Relaxed structures: ScGaN2

In ScGaN2 at 3 GPa, every Sc atom was replaced by Al, Y, Sb or Bi. Each began in the structure of ScGaN2, and the atoms and the lattice relaxed at 3 GPa within its symmetry.

ScGaN2 (P3m1), at 3 GPa, relaxed in r2SCAN (VASP):
{"group": "P3m1", "cell": {"a": 3.355, "c": 5.226}, "sites": [["Ga", "1a", 0, 0, 0.4984], ["N", "1a", 0, 0, 0.8688], ["N", "1c", "2/3", "1/3", 0.3958], ["Sc", "1c", "2/3", "1/3", 0.987]]}

AlGaN2 (P3m1), at 3 GPa, relaxed in r2SCAN (VASP):
{"group": "P3m1", "cell": {"a": 3.131, "c": 5.071}, "sites": [["Al", "1c", "2/3", "1/3", 0.9972], ["Ga", "1a", 0, 0, 0.4993], ["N", "1a", 0, 0, 0.885], ["N", "1c", "2/3", "1/3", 0.3685]]}

YGaN2 (P3m1), at 3 GPa, relaxed in r2SCAN (VASP):
{"group": "P3m1", "cell": {"a": 3.508, "c": 5.451}, "sites": [["Ga", "1a", 0, 0, 0.5021], ["N", "1a", 0, 0, 0.852], ["N", "1c", "2/3", "1/3", 0.4099], ["Y", "1c", "2/3", "1/3", 0.986]]}

YGaN2 (P3m1), at 3 GPa, relaxed in PBEsol (VASP):
{"group": "P3m1", "cell": {"a": 3.491, "c": 5.415}, "sites": [["Ga", "1a", 0, 0, 0.501], ["N", "1a", 0, 0, 0.8526], ["N", "1c", "2/3", "1/3", 0.4098], ["Y", "1c", "2/3", "1/3", 0.9865]]}

SbGaN2 (P3m1), at 3 GPa, relaxed in r2SCAN (VASP):
{"group": "P3m1", "cell": {"a": 3.22, "c": 6.83}, "sites": [["Ga", "1a", 0, 0, 0.4998], ["N", "1a", 0, 0, 0.8171], ["N", "1c", "2/3", "1/3", 0.4607], ["Sb", "1c", "2/3", "1/3", 0.9724]]}

SbGaN2 (P3m1), at 3 GPa, relaxed in PBEsol (VASP):
{"group": "P3m1", "cell": {"a": 3.212, "c": 6.618}, "sites": [["Ga", "1a", 0, 0, 0.4989], ["N", "1a", 0, 0, 0.8174], ["N", "1c", "2/3", "1/3", 0.4508], ["Sb", "1c", "2/3", "1/3", 0.9829]]}

BiGaN2 (P3m1), at 3 GPa, relaxed in r2SCAN (VASP):
{"group": "P3m1", "cell": {"a": 3.313, "c": 6.507}, "sites": [["Bi", "1c", "2/3", "1/3", 0.9917], ["Ga", "1a", 0, 0, 0.5008], ["N", "1a", 0, 0, 0.8149], ["N", "1c", "2/3", "1/3", 0.4427]]}

BiGaN2 (P3m1), at 3 GPa, relaxed in PBEsol (VASP):
{"group": "P3m1", "cell": {"a": 3.303, "c": 6.407}, "sites": [["Bi", "1c", "2/3", "1/3", 0.9974], ["Ga", "1a", 0, 0, 0.5003], ["N", "1a", 0, 0, 0.8147], ["N", "1c", "2/3", "1/3", 0.4376]]}
